Orthorhombic Sn3Ge2SiN8 from first principles

The starting structure is that of Ge3N4 (Fd-3m), with 1/2 of the Ge replaced by Sn and 1/6 of the Ge replaced by Si in one ordered arrangement.

Method
We optimised the atoms and lattice with plane-wave r2SCAN in our DFT code, keeping the symmetry. We then ran G0W0@PBEsol (VASP) on the result. For comparison we relaxed it with PBEsol (our DFT code).

Computing times, on virtual CPUs of a shared Intel Xeon server
Method | k-points | One run
r2SCAN (our DFT code) | 6×6×6 | 2.4 min on 2 CPUs
PBEsol (our DFT code) | 6×6×6 | 2.6 min on 1 CPU
mBJ (VASP) | 6×6×6 | not given
MVS (VASP) | 6×6×6 | not given
TPSSh (VASP) | 3×3×3 | not given
HSE06 (our DFT code) | 3×3×3 | 3.4 min on 1 CPU
G0W0@PBEsol (VASP) | 3×3×3 | not given
evGW@r2SCAN (VASP) | 2×2×2 | not given
One run is the wall time to compute the 14-atom cell from scratch, at fixed geometry with those k-points, plus any analysis of its bands, orbitals and charges, which differs between methods.

The G0W0@PBEsol gap is rough, as its basis and k-mesh aren't fully converged.

Properties
Property | r2SCAN | G0W0@PBEsol | PBEsol
Band gap (eV) | 1.38 | 1.91 | 0.93
Formation energy (eV/atom) | −0.009 | n/a | −0.039
Volume per atom (Å³) | 11.27 | n/a | 11.30
Mean static permittivity | 20.0 | n/a | n/a
Bulk modulus (GPa) | n/a | n/a | 207

In r2SCAN the gap is direct; the valence edge is mainly N p. In VASP, PBEsol gives a formation energy of −0.080 eV/atom (while in our DFT code it gives −0.039 eV/atom). evGW@r2SCAN tends to overestimate gaps. The self-consistent evGW@r2SCAN in the program VASP gives a band gap of 2.16 eV.

Stability
At 0 K, r2SCAN finds no imaginary vibration at the zone centre.

Structure
Orthorhombic, Imm2 (No. 44), with a = 6.040 Å, b = 6.103 Å, c = 8.564 Å
N 4d (0, 0.282, 0.121), 4d (0, 0.243, 0.620), 4c (0.256, 0, 0.869), 4c (0.265, 0, 0.395)
Si 2b (0, 1/2, 0.494)
Ge 4c (0.255, 0, 0.623)
Sn 4d (0, 0.249, 0.873), 2a (0, 0, 0.253)